Crystal record: Ti4VCN4 (R3m)

The starting structure is that of TiN (Fm-3m), with 1/5 of the N replaced by C and 1/5 of the Ti replaced by V in one ordered arrangement.

The geometry is from PBE (VASP, 520 eV cutoff) under symmetry constraints. Values from the machine-learned potential SevenNet-l3i5 follow a separate relaxation.

Computing times, on virtual CPUs of a shared server
Method | k-points | One run
PBE (VASP) | 11×11×11 | 3.5 min on 4 CPUs
LAK (VASP) | 11×11×11 | 6.3 min on 6 CPUs
SevenNet-l3i5 | n/a | 1.2 s on 1 CPU
One run is the wall time to compute the 10-atom cell from scratch, at fixed geometry with those k-points, plus any analysis of its bands, orbitals and charges, which differs between methods.

The density of states is a broadened average over interpolated bands, and can be 20% or more from the value at the Fermi level itself. The formation energy's elemental references include diamond-cubic C. The k-mesh alone can make changes of about 3% in the density of states, so its trend here is hardly resolved.

Property | Method and value
Formation energy (eV/atom) | PBE gives −1.430, SevenNet-l3i5 gives −1.444
Volume per atom (Å³) | PBE gives 9.53, SevenNet-l3i5 gives 9.56
Bulk modulus (GPa) | SevenNet-l3i5 gives 279
Density of states at E_F (states/eV per atom) | PBE gives 0.48

It has no band gap in PBE, and the states at the Fermi level are mainly Ti d and V d. Local-orbital LDA in the program SIESTA disagrees on the formation energy, giving −2.024 eV/atom. The tight-binding model GFN1-xTB disagrees on the volume per atom, giving 8.86 Å³.

At 0 K, SevenNet-l3i5 finds no imaginary vibration in a supercell of 40 atoms.

data_Ti4VCN4
_symmetry_space_group_name_H-M 'R3m'
_symmetry_Int_Tables_number 160
_cell_length_a 3
_cell_length_b 3
_cell_length_c 36.669
_cell_angle_alpha 90
_cell_angle_beta 90
_cell_angle_gamma 120
loop_
_atom_site_label
_atom_site_fract_x
_atom_site_fract_y
_atom_site_fract_z
C1 0 0 0.5008
N1 0 0 0.6989
N2 0 0 0.099
N3 0 0 0.9022
N4 0 0 0.2992
Ti1 0 0 0.9984
Ti2 0 0 0.3993
Ti3 0 0 0.8003
Ti4 0 0 0.2011
V1 0 0 0.6007